Relaxed structures: BiP

One point defect at a time was put into BiP: P vacancy; Bi vacancy. The perfect cell has 32 atoms. Its lattice was held, and the atoms relaxed.

BiP (P2/m), relaxed in r2SCAN:
{"group": "P2/m", "cell": {"a": 4.46, "b": 3.983, "c": 6.515, "beta": 107.45}, "sites": [["Bi", "2m", 0.1933, 0, 0.2471], ["P", "2n", 0.4415, 0.5, 0.8243]]}

BiP (P2/m), relaxed in PBEsol:
{"group": "P2/m", "cell": {"a": 4.172, "b": 3.973, "c": 6.344, "beta": 107.28}, "sites": [["Bi", "2m", 0.1782, 0, 0.2647], ["P", "2n", 0.4252, 0.5, 0.819]]}

A neutral P vacancy in BiP (P2/m), 32-atom cell, relaxed in r2SCAN (doubtful: the result may have an error that comes from the set-up or the analysis):
31
Lattice="-6.7531 0 6.4456 2.1619 -7.9654 6.1458 2.1619 7.9654 6.1458" pbc="T T T"
Bi -0.323 -0.018 1.562
Bi -1.819 0.137 4.898
P -0.18 -1.956 5.143
P -0.263 1.991 6.703
P 0.065 -5.974 7.329
P 0.041 -1.966 7.319
P 0.041 5.948 7.319
P -4.453 -2.031 7.507
P -4.453 1.991 7.476
Bi 1.68 0.131 7.57
Bi 1.68 3.852 7.57
Bi 1.839 -3.965 7.708
Bi -2.606 -3.971 7.879
Bi -2.664 0.013 7.89
Bi -2.664 3.97 7.89
Bi 0.2 -0.008 10.912
Bi 0.2 3.991 10.912
Bi 0.342 -4.12 11.044
Bi -4.172 -0.017 11.035
Bi -4.172 4 11.035
Bi -4.259 -3.981 11.052
P 1.982 -2.027 11.288
P 1.98 1.991 11.294
P -2.495 -5.974 11.439
P -2.41 -2.037 11.459
P -2.414 1.991 11.476
P -2.41 6.019 11.459
P -2.291 -1.952 13.653
P -2.197 1.991 13.655
Bi -0.444 -0.012 14.025
Bi -2.097 -0.002 17.197

A neutral P vacancy in BiP (P2/m), 32-atom cell, relaxed in PBEsol (doubtful: the result may have an error that comes from the set-up or the analysis):
31
Lattice="-6.2828 0 6.242 2.0586 -7.946 6.0012 2.0586 7.946 6.0012" pbc="T T T"
Bi -0.21 -0.011 1.64
Bi -1.777 0.123 4.618
P -0.076 -1.971 4.986
P -0.174 1.986 6.467
P 0.041 -5.959 7.176
P 0.011 -1.974 7.176
P 0.011 5.947 7.176
P -4.174 -2.012 7.323
P -4.196 1.986 7.311
Bi 1.713 0.121 7.52
Bi 1.713 3.852 7.52
Bi 1.848 -3.962 7.642
Bi -2.322 -3.968 7.775
Bi -2.334 0.037 7.751
Bi -2.334 3.936 7.751
Bi 0.173 -0.006 10.529
Bi 0.173 3.979 10.529
Bi 0.282 -4.096 10.619
Bi -4.013 -3.973 10.641
Bi -3.937 -0.024 10.653
Bi -3.937 3.997 10.653
P 1.983 -2.002 10.987
P 1.981 1.986 10.986
P -2.214 -5.959 11.121
P -2.125 -2.041 11.12
P -2.146 1.986 11.113
P -2.125 6.014 11.12
P -2.115 -1.961 13.324
P -2.059 1.986 13.302
Bi -0.263 -0.005 13.776
Bi -1.954 0 16.642

A neutral Bi vacancy in BiP (P2/m), 32-atom cell, relaxed in r2SCAN (doubtful: the result may have an error that comes from the set-up or the analysis):
31
Lattice="-6.7531 0 6.4456 2.1619 -7.9654 6.1458 2.1619 7.9654 6.1458" pbc="T T T"
Bi -1.945 0 4.684
P -0.166 -2.001 5.095
P -0.166 2.001 5.095
P 0.025 -2.011 7.273
P 0.025 2.011 7.273
P -0.068 -6.006 7.434
P -0.068 6.006 7.434
P -4.383 -1.987 7.486
P -4.383 1.987 7.486
Bi 1.749 -4.077 7.7
Bi 1.778 0 7.672
Bi 1.749 4.077 7.7
Bi -2.579 -4.033 7.818
Bi -2.582 0 7.77
Bi -2.579 4.033 7.818
Bi 0.311 0 10.713
Bi 0.187 -3.99 10.871
Bi 0.187 3.99 10.871
Bi -4.259 -4.007 11.045
Bi -4.275 0 10.95
Bi -4.259 4.007 11.045
P -2.494 -1.978 11.424
P 1.961 -1.977 11.444
P -2.494 1.978 11.424
P 1.961 1.977 11.444
P -2.383 -5.925 11.462
P -2.383 5.925 11.462
P -2.317 -2.018 13.603
P -2.317 2.018 13.603
Bi -0.607 0 14.087
Bi -1.882 0 16.965

A neutral Bi vacancy in BiP (P2/m), 32-atom cell, relaxed in PBEsol (doubtful: the result may have an error that comes from the set-up or the analysis):
31
Lattice="-6.2828 0 6.242 2.0586 -7.946 6.0012 2.0586 7.946 6.0012" pbc="T T T"
Bi -1.895 0 4.43
P -0.06 -1.985 4.944
P -0.06 1.985 4.944
P 0.047 -2.001 7.129
P 0.047 2.001 7.129
P -0.05 -5.975 7.285
P -4.123 -1.992 7.299
P -4.123 1.992 7.299
P -0.05 5.975 7.285
Bi 1.831 -4.051 7.605
Bi -2.293 0 7.613
Bi 1.872 0 7.568
Bi 1.831 4.051 7.605
Bi -2.259 -4.013 7.698
Bi -2.259 4.013 7.698
Bi 0.157 -3.984 10.509
Bi 0.18 0 10.472
Bi 0.157 3.984 10.509
Bi -4.018 -4 10.619
Bi -4.023 0 10.555
Bi -4.018 4 10.619
P -2.167 -5.966 11.132
P -2.198 -1.976 11.057
P 1.965 -1.97 11.13
P -2.198 1.976 11.057
P 1.965 1.97 11.13
P -2.167 5.966 11.132
P -2.122 -1.999 13.243
P -2.122 1.999 13.243
Bi -0.356 0 13.784
Bi -1.951 0 16.584
